Relaxed structures: NbMoO4

Biaxial strain was applied to a sheet of NbMoO4 in its plane. Positive strain is tensile. Only the atoms relaxed in the strained cells.

A sheet of NbMoO4, +1.2% biaxial strain in its plane, relaxed in PBEsol (GPAW):
6
Lattice="-4.3656 2.5205 0 -1.4527 -2.5162 0 0 0 15.4559" pbc="T T F"
O -4.382 0.852 6.55
O -1.434 0.828 6.555
Mo -1.448 -0.841 7.728
Nb -2.923 1.687 7.728
O -1.434 0.828 8.901
O -4.382 0.852 8.906

A sheet of NbMoO4, +2.4% biaxial strain in its plane, relaxed in PBEsol (GPAW):
6
Lattice="-4.4173 2.5504 0 -1.47 -2.546 0 0 0 15.4559" pbc="T T F"
O -1.452 0.838 6.562
O -4.433 0.862 6.557
Mo -1.465 -0.852 7.728
Nb -2.957 1.707 7.728
O -1.452 0.838 8.894
O -4.433 0.862 8.899

A sheet of NbMoO4, +3.6% biaxial strain in its plane, relaxed in PBEsol (GPAW):
6
Lattice="-4.4691 2.5802 0 -1.4872 -2.5759 0 0 0 15.4559" pbc="T T F"
O -1.47 0.849 6.568
O -4.485 0.872 6.564
Mo -1.481 -0.862 7.728
Nb -2.992 1.728 7.728
O -1.47 0.849 8.888
O -4.485 0.872 8.892
